Relaxed structures: VNbO4

In VNbO4, every V atom was replaced by Ti, Cr or Y. Each began in the structure of VNbO4, and the atoms and the lattice relaxed within its symmetry.

CrNbO4 (Cmmm), held on the lattice of VNbO4, spin-polarized, relaxed in PBE:
{"group": "Cmmm", "cell": {"a": 6.623, "b": 6.731, "c": 2.999}, "sites": [["Cr", "2c", 0, 0.5, 0.5], ["Nb", "2a", 0, 0, 0], ["O", "4g", 0.1965, 0.5, 0], ["O", "4j", 0, 0.1979, 0.5]]}
